Computed properties of Zr3Ti3NiAl2 (Amm2)

Zr3Ti3NiAl2 was modelled from Hf3Ti3PtAl2 (Amm2; itself made from Hf6PtAl2 by substitution) by replacing Pt by Ni, then replacing Hf by Zr.

How was it computed?
The geometry is from PBEsol (GPAW, 600 eV cutoff) under symmetry constraints. Values from the machine-learned potential SevenNet-0 follow a separate relaxation.

Computing times, on virtual CPUs of a shared server
Method | k-points | One run
PBEsol (GPAW) | 9×5×5 | 2.1 min on 6 CPUs
SCAN (GPAW) | 9×5×5 | 5 min on 8 CPUs
SevenNet-0 | n/a | under 1 s on 1 CPU
One run is the wall time to compute the 9-atom cell from scratch, at fixed geometry with those k-points, plus any analysis of its bands, orbitals and charges, which differs between methods.

The density of states is a broadened average over interpolated bands, and can be 20% or more from the value at the Fermi level itself. The properties listed below are for a state with no moment on Ni.

Where are the atoms?
data_Zr3Ti3NiAl2
_symmetry_space_group_name_H-M 'Amm2'
_symmetry_Int_Tables_number 38
_cell_length_a 3.177
_cell_length_b 13.213
_cell_length_c 7.613
_cell_angle_alpha 90
_cell_angle_beta 90
_cell_angle_gamma 90
loop_
_atom_site_label
_atom_site_fract_x
_atom_site_fract_y
_atom_site_fract_z
Al1 0.5 0.1691 0.4935
Ti1 0.5 0 0.2592
Ti2 0 0.1975 0.1976
Zr1 0.5 0.3709 0.3735
Zr2 0 0 0.5958
Ni1 0 0 0.0157

What does the calculation predict?
Property | Method and value
Formation energy (eV/atom) | PBEsol gives −0.285, SevenNet-0 gives −0.305
Volume per atom (Å³) | PBEsol gives 17.76, SevenNet-0 gives 18.43
Bulk modulus (GPa) | SevenNet-0 gives 98
Density of states within 0.4 eV of E_F (states/eV per atom) | PBEsol gives 1.10

It has no band gap in PBEsol, and the states at the Fermi level are mainly Ti d and Zr d.

What is known of its stability?
At 0 K, SevenNet-0 finds it unstable, with imaginary vibration in a supercell of 36 atoms (down to 64i cm⁻¹).